Relaxed structures: Ti6CoS2

Films of Ti6CoS2 with (10-10) faces were cut to different thicknesses. Each has the bulk's composition, and bare surfaces. Indices refer to the conventional cell of the ordered crystal (P-62m). The in-plane lattice was held at the bulk's, and all atoms relaxed.

Ti6CoS2 (P-62m), relaxed in PBEsol:
{"group": "P-62m", "cell": {"a": 6.67, "c": 3.265}, "sites": [["Co", "1a", 0, 0, 0], ["S", "2d", "1/3", "2/3", 0.5], ["Ti", "3f", 0, 0.418, 0], ["Ti", "3g", 0, 0.7457, 0.5]]}

The (10-10) surface of Ti6CoS2 (P-62m), 5.8 Å film, relaxed in PBEsol:
9
Lattice="6.6698 0 0 0 3.2649 0 0 0 17.8326" pbc="T T F"
Ti 4.848 0 6.766
S 0.017 1.632 7.071
Ti 2.498 1.632 7.344
Ti 0.52 0 8.916
Co 3.128 0 8.916
Ti 4.971 1.632 8.916
Ti 2.498 1.632 10.488
S 0.017 1.632 10.761
Ti 4.848 0 11.066

The (10-10) surface of Ti6CoS2 (P-62m), 5.8 Å film, relaxed in r2SCAN:
9
Lattice="6.7225 0 0 0 3.3032 0 0 0 17.8326" pbc="T T F"
Ti 4.882 0 6.751
S 0.019 1.652 7.054
Ti 2.538 1.652 7.33
Ti 0.524 0 8.916
Co 3.129 0 8.916
Ti 4.997 1.652 8.916
Ti 2.538 1.652 10.502
S 0.019 1.652 10.778
Ti 4.882 0 11.082

The (10-10) surface of Ti6CoS2 (P-62m), 11.6 Å film, spin-polarized, relaxed in PBEsol:
18
Lattice="6.6698 0 0 0 3.2649 0 0 0 23.6091" pbc="T T F"
Ti 4.965 0 6.772
S 0.086 1.632 7.162
Ti 2.531 1.632 7.328
Co 3.204 0 8.768
Ti 4.992 1.632 8.945
Ti 0.508 0 9.088
Ti 2.432 1.632 10.352
S 6.617 1.632 10.893
Ti 4.68 0 11.313
Ti 1.345 0 12.296
S 3.282 1.632 12.716
Ti 5.767 1.632 13.257
Ti 3.843 0 14.521
Ti 1.657 1.632 14.664
Co 6.539 0 14.841
Ti 5.865 1.632 16.281
S 3.421 1.632 16.447
Ti 1.63 0 16.837

The (10-10) surface of Ti6CoS2 (P-62m), 11.6 Å film, spin-polarized, relaxed in r2SCAN (doubtful):
18
Lattice="6.7225 0 0 0 3.3032 0 0 0 23.6091" pbc="T T F"
Ti 5.021 0 6.692
S 0.093 1.652 7.133
Ti 2.555 1.652 7.306
Co 3.229 0 8.757
Ti 5.008 1.652 8.9
Ti 0.515 0 9.053
Ti 2.456 1.652 10.338
S 6.663 1.652 10.874
Ti 4.712 0 11.311
Ti 1.351 0 12.298
S 3.301 1.652 12.735
Ti 5.817 1.652 13.271
Ti 3.876 0 14.556
Ti 1.646 1.652 14.709
Co 6.59 0 14.853
Ti 5.916 1.652 16.303
S 3.455 1.652 16.477
Ti 1.659 0 16.917

The (10-10) surface of Ti6CoS2 (P-62m), 17.3 Å film, spin-polarized, relaxed in PBEsol:
27
Lattice="6.6698 0 0 0 3.2649 0 0 0 29.3856" pbc="T T F"
Ti 4.99 0 6.776
S 0.111 1.632 7.167
Ti 2.558 1.632 7.325
Co 3.223 0 8.768
Ti 5.013 1.632 8.947
Ti 0.535 0 9.088
Ti 2.46 1.632 10.36
S 6.641 1.632 10.89
Ti 4.676 0 11.317
Ti 1.377 0 12.282
S 3.287 1.632 12.765
Ti 5.768 1.632 13.229
Ti 3.826 0 14.693
Co 6.622 0 14.693
Ti 1.65 1.632 14.693
Ti 5.768 1.632 16.156
S 3.287 1.632 16.621
Ti 1.377 0 17.103
Ti 4.676 0 18.068
S 6.641 1.632 18.496
Ti 2.46 1.632 19.026
Ti 0.535 0 20.298
Ti 5.013 1.632 20.439
Co 3.223 0 20.618
Ti 2.558 1.632 22.061
S 0.111 1.632 22.219
Ti 4.99 0 22.609

The (10-10) surface of Ti6CoS2 (P-62m), 17.3 Å film, spin-polarized, relaxed in r2SCAN (doubtful):
27
Lattice="6.7225 0 0 0 3.3032 0 0 0 29.3856" pbc="T T F"
Ti 5.043 0 6.673
S 0.116 1.652 7.11
Ti 2.579 1.652 7.285
Co 3.248 0 8.734
Ti 5.031 1.652 8.878
Ti 0.541 0 9.032
Ti 2.483 1.652 10.321
S 6.688 1.652 10.85
Ti 4.714 0 11.29
Ti 1.383 0 12.263
S 3.313 1.652 12.751
Ti 5.821 1.652 13.224
Ti 3.862 0 14.693
Co 6.677 0 14.693
Ti 1.655 1.652 14.693
Ti 5.821 1.652 16.162
S 3.313 1.652 16.635
Ti 1.383 0 17.123
Ti 4.714 0 18.095
S 6.688 1.652 18.536
Ti 2.483 1.652 19.065
Ti 0.541 0 20.354
Ti 5.031 1.652 20.508
Co 3.248 0 20.652
Ti 2.579 1.652 22.101
S 0.116 1.652 22.275
Ti 5.043 0 22.712
